Computed properties of La4Co2Zn3 (P2/m)

The starting structure is a calculated one, made by putting other elements into a structure from the Materials Project or the Crystallography Open Database and relaxing it with the learned potential PET-OMat.

VASP relaxed the cell in r2SCAN, with PBE PAW potentials (Co, Zn, La), a 450 eV cutoff, Gaussian smearing of 0.1 eV. A copy was also relaxed with PBEsol (VASP) and the machine-learned potential MACE-MPA-0.

Computing times, on virtual CPUs of a shared AMD EPYC server
Method | k-points | One run
r2SCAN (VASP) | 5×8×4 | not given
PBEsol (VASP) | 5×8×4 | not given
MS1 (VASP) | 5×8×4 | not given
MACE-MPA-0 | n/a | under 1 s on 1 CPU
PBEsol+DMFT (w2dynamics) | 10×6×4 | 13 min on 8 CPUs
One run is the wall time to compute the 9-atom cell from scratch, at fixed geometry with those k-points, plus any analysis of its bands, orbitals and charges, which differs between methods. DMFT's k-points and times are for primitive cells, which can have fewer atoms, and one run covers its bands and all the iterations of its loop.

The properties listed below are for a state with no moment on Co. The density of states is a broadened average over interpolated bands, and can be 20% or more from the value at the Fermi level itself. The k-mesh alone can make changes of about 3% in the density of states, so its trend here is hardly resolved.

Property | r2SCAN | PBEsol | MACE-MPA-0
Formation energy (eV/atom) | −0.183 | −0.217 | −0.259
Volume per atom (Å³) | 23.15 | 22.00 | 23.64
Bulk modulus (GPa) | n/a | n/a | 46
Density of states within 0.4 eV of E_F (states/eV per atom) | 0.83 | 0.88 | n/a

It has no band gap in r2SCAN, and the states at the Fermi level are mainly Co d and La d. r2SCAN in the program GPAW has no result, as it didn't converge within the allowed steps. PBEsol in the program GPAW has no result, as it didn't converge within the allowed steps. Dynamical mean-field theory (PBEsol+DMFT in w2dynamics; U = 7.3 eV and J = 0.88 eV on Co d; no 4f states) describes the paramagnet at 600 K. Such results depend on U and J. The paramagnet is a Fermi liquid. It has a mass enhancement of 1.2 and no large unscreened d moment.

At 0 K, MACE-MPA-0 finds no imaginary vibration in a supercell of 18 atoms.

data_La4Co2Zn3
_symmetry_space_group_name_H-M 'P2/m'
_symmetry_Int_Tables_number 10
_cell_length_a 7.185
_cell_length_b 3.85
_cell_length_c 7.881
_cell_angle_alpha 90
_cell_angle_beta 107.14
_cell_angle_gamma 90
loop_
_atom_site_label
_atom_site_fract_x
_atom_site_fract_y
_atom_site_fract_z
Co1 0.6468 0.5 0.1098
Zn1 0 0.5 0
Zn2 0.3125 0.5 0.524
La1 0.0891 0 0.7201
La2 0.3871 0 0.205